Relaxed structures: Fe

In pure Fe, one Fe atom in 32 was replaced by Mn or Ag. All runs used one cell of 32 atoms, in which the atoms and the lattice relaxed.

Ag substituting for Fe in Fe (Im-3m), 1 in 32, spin-polarized, relaxed in PBE (VASP):
{"group": "Fm-3m", "cell": {"a": 11.424}, "sites": [["Ag", "4a", 0, 0, 0], ["Fe", "4b", 0, 0, 0.5], ["Fe", "8c", 0.25, 0.25, 0.25], ["Fe", "24d", 0, 0.25, 0.25], ["Fe", "24e", 0, 0, 0.2504], ["Fe", "32f", 0.1245, 0.1245, 0.3755], ["Fe", "32f", 0.1292, 0.1292, 0.1292]]}
